Relaxed structures: HfC

The amount of Sc in strained HfC was varied, by putting it in place of one Hf atom in cells of 32, 16 and 8 atoms. In each cell the atoms and the lattice normal to the strained plane relaxed.

Sc substituting for Hf in HfC (I4/mmm), under +0.5% of biaxial strain in the (001) plane, 6.25% Sc, relaxed in PBEsol (GPAW):
{"group": "I4/mmm", "cell": {"a": 9.256, "c": 9.222}, "sites": [["C", "4d", 0, 0.5, 0.25], ["C", "4e", 0, 0, 0.2516], ["C", "8f", 0.25, 0.25, 0.25], ["C", "8i", 0, 0.2517, 0], ["C", "8j", 0, 0.25, 0.5], ["Hf", "2b", 0, 0, 0.5], ["Hf", "4c", 0, 0.5, 0], ["Hf", "8h", 0.2495, 0.2495, 0], ["Hf", "16n", 0, 0.2495, 0.2495], ["Sc", "2a", 0, 0, 0]]}

Sc substituting for Hf in HfC (I4/mmm), under +0.5% of biaxial strain in the (001) plane, 12.5% Sc, relaxed in PBEsol (GPAW):
{"group": "I4/mmm", "cell": {"a": 6.545, "c": 9.22}, "sites": [["C", "4d", 0, 0.5, 0.25], ["C", "4e", 0, 0, 0.2513], ["C", "8h", 0.2486, 0.2486, 0.5], ["Hf", "2b", 0, 0, 0.5], ["Hf", "4c", 0, 0.5, 0], ["Hf", "8f", 0.25, 0.25, 0.25], ["Sc", "2a", 0, 0, 0]]}

Sc substituting for Hf in HfC (I4/mmm), under +0.5% of biaxial strain in the (001) plane, 25% Sc, relaxed in PBEsol (GPAW):
8
Lattice="3.2725 3.2725 0 -3.2725 3.2725 0 3.2725 0 4.6094" pbc="T T T"
Sc 0 0 0
C -1.636 1.636 0
C 1.636 1.636 0
Hf 0 3.272 0
Hf 1.636 1.636 2.305
C 0 3.272 2.282
C 3.272 3.272 2.327
Hf 1.636 4.909 2.305
